Relaxed structures: TiTa2NbAl12

Shear strain was applied to TiTa2NbAl12 between [010] and [001]. The strain is the decrease of the right angle between them, in hundredths of a radian. Indices refer to the conventional cell of the ordered crystal (Pmmm). On the tetragonal axes of the simpler crystal in which Ti and Nb aren't told apart, [001] is of the type <001> and [010] is of the type <100>. Only the atoms relaxed in the strained cells.

TiTa2NbAl12 (Pmmm), +2.25% shear strain between [010] and [001], relaxed in PBE (VASP):
{"group": "P2/m", "cell": {"a": 7.704, "b": 3.849, "c": 8.61, "beta": 91.29}, "sites": [["Al", "1b", 0, 0.5, 0], ["Al", "1e", 0.5, 0.5, 0], ["Al", "2m", 0.0003, 0, 0.7499], ["Al", "2m", 0.2529, 0, 0.5002], ["Al", "2m", 0.4997, 0, 0.2513], ["Al", "2n", 0.2497, 0.5, 0.7498], ["Al", "2n", 0.251, 0.5, 0.2506], ["Nb", "1f", 0, 0.5, 0.5], ["Ta", "2m", 0.25, 0, 0.0003], ["Ti", "1h", 0.5, 0.5, 0.5]]}

TiTa2NbAl12 (Pmmm), +4.5% shear strain between [010] and [001], relaxed in PBE (VASP):
{"group": "P2/m", "cell": {"a": 7.705, "b": 3.849, "c": 8.611, "beta": 92.58}, "sites": [["Al", "1b", 0, 0.5, 0], ["Al", "1e", 0.5, 0.5, 0], ["Al", "2m", 0.0005, 0, 0.7498], ["Al", "2m", 0.2529, 0, 0.5003], ["Al", "2m", 0.4994, 0, 0.2514], ["Al", "2n", 0.249, 0.5, 0.7499], ["Al", "2n", 0.2517, 0.5, 0.2507], ["Nb", "1f", 0, 0.5, 0.5], ["Ta", "2m", 0.2499, 0, 0.0005], ["Ti", "1h", 0.5, 0.5, 0.5]]}

TiTa2NbAl12 (Pmmm), +6.75% shear strain between [010] and [001], relaxed in PBE (VASP):
{"group": "P2/m", "cell": {"a": 7.708, "b": 3.849, "c": 8.614, "beta": 93.87}, "sites": [["Al", "1b", 0, 0.5, 0], ["Al", "1e", 0.5, 0.5, 0], ["Al", "2m", 0.0007, 0, 0.7497], ["Al", "2m", 0.2528, 0, 0.5005], ["Al", "2m", 0.4991, 0, 0.2514], ["Al", "2n", 0.2484, 0.5, 0.7501], ["Al", "2n", 0.2523, 0.5, 0.2509], ["Nb", "1f", 0, 0.5, 0.5], ["Ta", "2m", 0.2499, 0, 0.0008], ["Ti", "1h", 0.5, 0.5, 0.5]]}
